Relaxed structures: Nb2W

Films of Nb2W with (001) faces were cut to different thicknesses. Each has the bulk's composition, and bare surfaces. Indices refer to the conventional cell of the ordered crystal (Fmmm). On the cubic axes of the simpler crystal in which Nb and W aren't told apart, (001) is of the type {110}. The in-plane lattice was held at the bulk's, and all atoms relaxed.

The (001) surface of Nb2W (Fmmm), 6.9 Å film, relaxed in PBEsol (Quantum ESPRESSO):
3
Lattice="2.7881 -0.0003 0 -0.94 2.6249 0 0 0 17.4902" pbc="T T F"
Nb 0 0 6.532
W 0.924 1.312 8.745
Nb 0 0 10.958

The (001) surface of Nb2W (Fmmm), 13.7 Å film, relaxed in PBEsol (Quantum ESPRESSO):
6
Lattice="2.7881 -0.0003 0 -0.94 2.6249 0 0 0 24.3599" pbc="T T F"
Nb 0 0 6.529
W 0.924 1.312 8.727
Nb 0 0 10.991
Nb 0.924 1.312 13.369
W 0 0 15.633
Nb 0.924 1.312 17.831

The (001) surface of Nb2W (Fmmm), 20.6 Å film, relaxed in PBEsol (Quantum ESPRESSO):
9
Lattice="2.7881 -0.0003 0 -0.94 2.6249 0 0 0 31.2296" pbc="T T F"
Nb 0 0 6.53
W 0.924 1.312 8.726
Nb 0 0 10.99
Nb 0.924 1.312 13.366
W 0 0 15.615
Nb 0.924 1.312 17.864
Nb 0 0 20.24
W 0.924 1.312 22.504
Nb 0 0 24.7
